NiZn2In (P63/mmc)

NiZn2In was modelled from PtZn2Al (P63/mmc) by replacing Pt by Ni, then replacing Al by In.

How was it computed?
VASP relaxed the cell in r2SCAN, with PBE PAW potentials (Ni, Zn, In_d), a 450 eV cutoff, Gaussian smearing of 0.1 eV. That geometry also served for the hybrid HSE06 (VASP). A copy was also relaxed with the machine-learned potential PET-OMat-S.

Computing times, on virtual CPUs of a shared Intel Xeon server
Method | k-points | One run
r2SCAN (VASP) | 10×10×5 | not given
r2SCAN (GPAW) | 10×10×5 | 26 min on 8 CPUs
revTPSS (VASP) | 10×10×5 | not given
OFR2 (VASP) | 10×10×5 | not given
HSE06 (VASP) | 8×8×4 | not given
PET-OMat-S | n/a | under 1 s on 1 CPU
PBEsol+DMFT (w2dynamics) | 12×12×6 | not given
One run is the wall time to compute the 8-atom cell from scratch, at fixed geometry with those k-points, plus any analysis of its bands, orbitals and charges, which differs between methods. HSE06 (VASP) takes its exact exchange from every second k-point along each axis. DMFT's k-points and times are for primitive cells, which can have fewer atoms, and one run covers its bands and all the iterations of its loop.

A machine-learned potential finds that this structure, once disturbed, distorts and gains at least 55 meV per atom. The properties listed below are for a state with no moment on Ni. HSE06 tends to make a metal's bands too wide and its moments too large, so a GGA is often nearer to measurement. The density of states is a broadened average over interpolated bands, and can be 20% or more from the value at the Fermi level itself.

Where are the atoms?
data_NiZn2In
_symmetry_space_group_name_H-M 'P63/mmc'
_symmetry_Int_Tables_number 194
_cell_length_a 4.348
_cell_length_b 4.348
_cell_length_c 7.588
_cell_angle_alpha 90
_cell_angle_beta 90
_cell_angle_gamma 120
loop_
_atom_site_label
_atom_site_fract_x
_atom_site_fract_y
_atom_site_fract_z
In1 0 0 0.25
Zn1 0.6667 0.3333 0.0731
Ni1 0.3333 0.6667 0.25

What is known of its stability?
At 0 K, PET-OMat-S finds it unstable, with imaginary vibration in a supercell of 32 atoms (down to 41i cm⁻¹).

What does the calculation predict?
Formation energy (eV/atom): r2SCAN gives −0.089, PET-OMat-S gives −0.087
Volume per atom (Å³): r2SCAN gives 15.53, PET-OMat-S gives 16.09
Bulk modulus (GPa): PET-OMat-S gives 90
Density of states at E_F (states/eV per atom): r2SCAN gives 0.28, HSE06 gives 0.22

It has no band gap in r2SCAN. It has none in HSE06 either. Dynamical mean-field theory (PBEsol+DMFT in w2dynamics; U = 8.5 eV and J = 0.93 eV on Ni d) describes the paramagnet at 600 K. Such results depend on U and J. The paramagnet is a Fermi liquid. It has a mass enhancement of 1.1 and no large unscreened d moment.